Orthorhombic TaCo6Ge5 from first principles

TaCo6Ge5 was built from TaCo6Al5 (Cmmm) by replacing Al by Ge.

r2SCAN: meta-GGA DFT (VASP), gave the structure
PBEsol: plane-wave DFT (VASP), relaxed for itself
PET-OMat-S: machine-learned potential, relaxed for itself

Computing times, on virtual CPUs of a shared Intel Xeon server
Method | k-points | One run
r2SCAN (VASP) | 9×9×6 | not given
PBEsol (VASP) | 9×9×6 | not given
PET-OMat-S | n/a | under 1 s on 1 CPU
PBEsol+DMFT (w2dynamics) | 10×6×10 | 8.1 min on 16 CPUs
One run is the wall time to compute the 12-atom cell from scratch, at fixed geometry with those k-points, plus any analysis of its bands, orbitals and charges, which differs between methods. DMFT's k-points and times are for primitive cells, which can have fewer atoms, and one run covers its bands and all the iterations of its loop.

A machine-learned potential finds that this structure, once disturbed, distorts and gains at least 57 meV per atom. r2SCAN tends to overstate a metal's moments. The density of states is a broadened average over interpolated bands, and can be 20% or more from the value at the Fermi level itself. Bulk TaCo6Ge5 was computed with parallel spins. At its relaxed geometry under PBEsol, one antiparallel start ends within 15 meV per magnetic atom, so the true order is left open. That test may not hold for r2SCAN, which finds much larger moments.

data_TaCo6Ge5
_symmetry_space_group_name_H-M 'Cmmm'
_symmetry_Int_Tables_number 65
_cell_length_a 4.088
_cell_length_b 12.652
_cell_length_c 5.828
_cell_angle_alpha 90
_cell_angle_beta 90
_cell_angle_gamma 90
loop_
_atom_site_label
_atom_site_fract_x
_atom_site_fract_y
_atom_site_fract_z
Ge1 0 0 0.5
Ge2 0 0.342 0
Ge3 0 0.3296 0.5
Co1 0 0.5 0.2645
Co2 0 0.1702 0.2468
Ta1 0 0 0

Property | Method and value
Formation energy (eV/atom) | r2SCAN gives −0.019, PBEsol gives −0.167, PET-OMat-S gives −0.088
Spin moment per atom (μB) | r2SCAN gives 0.55, PBEsol gives 0.17
Volume per atom (Å³) | r2SCAN gives 12.56, PBEsol gives 12.15, PET-OMat-S gives 12.77
Density of states within 0.4 eV of E_F (states/eV per atom) | r2SCAN gives 0.37, PBEsol gives 0.86

It has no band gap in r2SCAN. Dynamical mean-field theory (PBEsol+DMFT in w2dynamics; U = 7.3 eV and J = 0.88 eV on Co d) describes the paramagnet at 600 K. Such results depend on U and J. The paramagnet is a Fermi liquid. It has a mass enhancement of 1.6 and no large unscreened d moment.

At 0 K, PET-OMat-S finds it unstable, with imaginary vibration at the zone centre (down to 59i cm⁻¹).